Relaxed structures: Lu2Ge2O5

In Lu2Ge2O5, every Lu atom was replaced by Y or In. Each began in the structure of Lu2Ge2O5, and the atoms and the lattice relaxed within its symmetry.

In2Ge2O5 (P-3m1), held on the lattice of Lu2Ge2O5, relaxed in rVV10:
{"group": "P-3m1", "cell": {"a": 3.433, "c": 12.816}, "sites": [["Ge", "2d", "1/3", "2/3", 0.8909], ["In", "2c", 0, 0, 0.3343], ["O", "1a", 0, 0, 0], ["O", "2d", "1/3", "2/3", 0.2177], ["O", "2d", "1/3", "2/3", 0.606]]}
